Relaxed structures: Hf4IrZn3

One point defect at a time was put into Hf4IrZn3: Hf vacancy (next to 6 Hf, 4 Ir and 4 Zn); Ir-on-Hf antisite (next to 8 Zn); N interstitial. The perfect cell has 32 atoms. Its lattice was held, and the atoms relaxed.

A neutral Hf vacancy (next to 6 Hf, 4 Ir and 4 Zn) in Hf4IrZn3 (Pmmm), 32-atom cell, relaxed in r2SCAN:
{"group": "Fmmm", "cell": {"a": 9.156, "b": 13.536, "c": 18.16}, "sites": [["Hf", "4b", 0, 0, 0.5], ["Hf", "8c", 0, 0.25, 0.25], ["Hf", "8h", 0, 0.2233, 0], ["Hf", "8i", 0, 0, 0.2601], ["Hf", "16j", 0.25, 0.25, 0.1283], ["Hf", "16n", 0.2414, 0, 0.1058], ["Ir", "16o", 0.2237, 0.1405, 0.5], ["Zn", "16k", 0.25, 0.1139, 0.25], ["Zn", "16m", 0, 0.1184, 0.1366], ["Zn", "16m", 0, 0.1295, 0.3819]]}

A neutral Hf vacancy (next to 6 Hf, 4 Ir and 4 Zn) in Hf4IrZn3 (Pmmm), 32-atom cell, relaxed in PBEsol:
{"group": "Fmmm", "cell": {"a": 9.064, "b": 13.54, "c": 17.983}, "sites": [["Hf", "4b", 0, 0, 0.5], ["Hf", "8c", 0, 0.25, 0.25], ["Hf", "8h", 0, 0.2226, 0], ["Hf", "8i", 0, 0, 0.2605], ["Hf", "16j", 0.25, 0.25, 0.1288], ["Hf", "16n", 0.2426, 0, 0.106], ["Ir", "16o", 0.2236, 0.1407, 0.5], ["Zn", "16k", 0.25, 0.1139, 0.25], ["Zn", "16m", 0, 0.1177, 0.1365], ["Zn", "16m", 0, 0.1301, 0.3822]]}

A neutral Ir-on-Hf antisite (next to 8 Zn) in Hf4IrZn3 (Pmmm), 32-atom cell, relaxed in r2SCAN:
{"group": "Fmmm", "cell": {"a": 9.156, "b": 13.536, "c": 18.16}, "sites": [["Hf", "4a", 0, 0, 0], ["Hf", "8c", 0, 0.25, 0.25], ["Hf", "8h", 0, 0.242, 0], ["Hf", "8i", 0, 0, 0.2526], ["Hf", "16j", 0.25, 0.25, 0.1293], ["Hf", "16n", 0.2432, 0, 0.3767], ["Ir", "4b", 0, 0, 0.5], ["Ir", "16k", 0.25, 0.1206, 0.25], ["Zn", "16m", 0, 0.121, 0.1258], ["Zn", "16m", 0, 0.1242, 0.3862], ["Zn", "16o", 0.2335, 0.1242, 0.5]]}

A neutral Ir-on-Hf antisite (next to 8 Zn) in Hf4IrZn3 (Pmmm), 32-atom cell, relaxed in PBEsol:
{"group": "Fmmm", "cell": {"a": 9.064, "b": 13.54, "c": 17.983}, "sites": [["Hf", "4a", 0, 0, 0], ["Hf", "8c", 0, 0.25, 0.25], ["Hf", "8h", 0, 0.2397, 0], ["Hf", "8i", 0, 0, 0.2532], ["Hf", "16j", 0.25, 0.25, 0.1298], ["Hf", "16n", 0.2435, 0, 0.3774], ["Ir", "4b", 0, 0, 0.5], ["Ir", "16k", 0.25, 0.1193, 0.25], ["Zn", "16m", 0, 0.1209, 0.1268], ["Zn", "16m", 0, 0.1251, 0.3866], ["Zn", "16o", 0.2323, 0.1251, 0.5]]}

A neutral N interstitial in Hf4IrZn3 (Pmmm), 32-atom cell, relaxed in r2SCAN:
{"group": "Fmmm", "cell": {"a": 9.156, "b": 13.536, "c": 18.16}, "sites": [["Hf", "8d", 0.25, 0, 0.25], ["Hf", "8e", 0.25, 0.25, 0], ["Hf", "8f", 0.25, 0.25, 0.25], ["Hf", "8g", 0.2374, 0, 0.5], ["Hf", "8i", 0, 0, 0.1264], ["Hf", "8i", 0, 0, 0.3788], ["Hf", "16m", 0, 0.2483, 0.132], ["Ir", "16m", 0, 0.1197, 0.2496], ["N", "4b", 0, 0, 0.5], ["Zn", "8h", 0, 0.1224, 0], ["Zn", "8h", 0, 0.1474, 0.5], ["Zn", "32p", 0.2487, 0.1254, 0.3772]]}

A neutral N interstitial in Hf4IrZn3 (Pmmm), 32-atom cell, relaxed in PBEsol:
{"group": "Fmmm", "cell": {"a": 9.064, "b": 13.54, "c": 17.983}, "sites": [["Hf", "8d", 0.25, 0, 0.25], ["Hf", "8e", 0.25, 0.25, 0], ["Hf", "8f", 0.25, 0.25, 0.25], ["Hf", "8g", 0.2382, 0, 0.5], ["Hf", "8i", 0, 0, 0.1264], ["Hf", "8i", 0, 0, 0.3784], ["Hf", "16m", 0, 0.2483, 0.1322], ["Ir", "16m", 0, 0.1195, 0.2498], ["N", "4b", 0, 0, 0.5], ["Zn", "8h", 0, 0.1228, 0], ["Zn", "8h", 0, 0.1468, 0.5], ["Zn", "32p", 0.2487, 0.1253, 0.3769]]}
